Relaxed structures: V3B2

In V3B2, one V atom in 18 (6-fold site) was replaced by Ti or Ta. All runs used one cell of 30 atoms, in which the atoms and the lattice relaxed.

Ti substituting for V (6-fold site) in V3B2 (P4/mbm), 1 in 18, relaxed in r2SCAN (VASP):
{"group": "Amm2", "cell": {"a": 9.057, "b": 8.088, "c": 8.106}, "sites": [["B", "2b", 0.5, 0, 0.1102], ["B", "2b", 0.5, 0, 0.8891], ["B", "4c", 0.1671, 0, 0.8893], ["B", "4c", 0.1696, 0, 0.1085], ["B", "4e", 0.5, 0.1104, 0.5002], ["B", "8f", 0.1688, 0.1109, 0.5018], ["Ti", "2a", 0, 0, 0.3205], ["V", "2a", 0, 0, 0.6802], ["V", "4c", 0.3339, 0, 0.3214], ["V", "4c", 0.3341, 0, 0.6788], ["V", "4d", 0, 0.1787, 0.9997], ["V", "4e", 0.5, 0.2498, 0.2499], ["V", "8f", 0.1689, 0.2487, 0.7496], ["V", "8f", 0.3343, 0.1785, 0.9996]]}

Ti substituting for V (6-fold site) in V3B2 (P4/mbm), 1 in 18, relaxed in PBEsol (VASP):
{"group": "Amm2", "cell": {"a": 8.978, "b": 8.049, "c": 8.069}, "sites": [["B", "2b", 0.5, 0, 0.1107], ["B", "2b", 0.5, 0, 0.8887], ["B", "4c", 0.1671, 0, 0.8887], ["B", "4c", 0.1696, 0, 0.109], ["B", "4e", 0.5, 0.111, 0.5003], ["B", "8f", 0.1686, 0.1114, 0.5018], ["Ti", "2a", 0, 0, 0.3204], ["V", "2a", 0, 0, 0.68], ["V", "4c", 0.334, 0, 0.3214], ["V", "4c", 0.334, 0, 0.6789], ["V", "4d", 0, 0.1787, 0.9997], ["V", "4e", 0.5, 0.2498, 0.2499], ["V", "8f", 0.1688, 0.249, 0.7497], ["V", "8f", 0.3342, 0.1785, 0.9996]]}

Ta substituting for V (6-fold site) in V3B2 (P4/mbm), 1 in 18, relaxed in r2SCAN (VASP):
{"group": "Amm2", "cell": {"a": 9.102, "b": 8.102, "c": 8.115}, "sites": [["B", "2b", 0.5, 0, 0.1104], ["B", "2b", 0.5, 0, 0.8892], ["B", "4c", 0.1675, 0, 0.889], ["B", "4c", 0.1713, 0, 0.1074], ["B", "4e", 0.5, 0.1106, 0.5001], ["B", "8f", 0.1708, 0.112, 0.5029], ["Ta", "2a", 0, 0, 0.3204], ["V", "2a", 0, 0, 0.6797], ["V", "4c", 0.3348, 0, 0.6788], ["V", "4c", 0.3352, 0, 0.3217], ["V", "4d", 0, 0.1776, 0.9994], ["V", "4e", 0.5, 0.2497, 0.2499], ["V", "8f", 0.1704, 0.2475, 0.7495], ["V", "8f", 0.3349, 0.1783, 0.9995]]}

Ta substituting for V (6-fold site) in V3B2 (P4/mbm), 1 in 18, relaxed in PBEsol (VASP):
{"group": "Amm2", "cell": {"a": 9.03, "b": 8.063, "c": 8.08}, "sites": [["B", "2b", 0.5, 0, 0.1109], ["B", "2b", 0.5, 0, 0.8888], ["B", "4c", 0.1675, 0, 0.8884], ["B", "4c", 0.1716, 0, 0.1077], ["B", "4e", 0.5, 0.1111, 0.5001], ["B", "8f", 0.1709, 0.1125, 0.503], ["Ta", "2a", 0, 0, 0.3202], ["V", "2a", 0, 0, 0.6797], ["V", "4c", 0.3349, 0, 0.679], ["V", "4c", 0.3353, 0, 0.3216], ["V", "4d", 0, 0.1776, 0.9994], ["V", "4e", 0.5, 0.2498, 0.2499], ["V", "8f", 0.1705, 0.2476, 0.7496], ["V", "8f", 0.335, 0.1783, 0.9994]]}
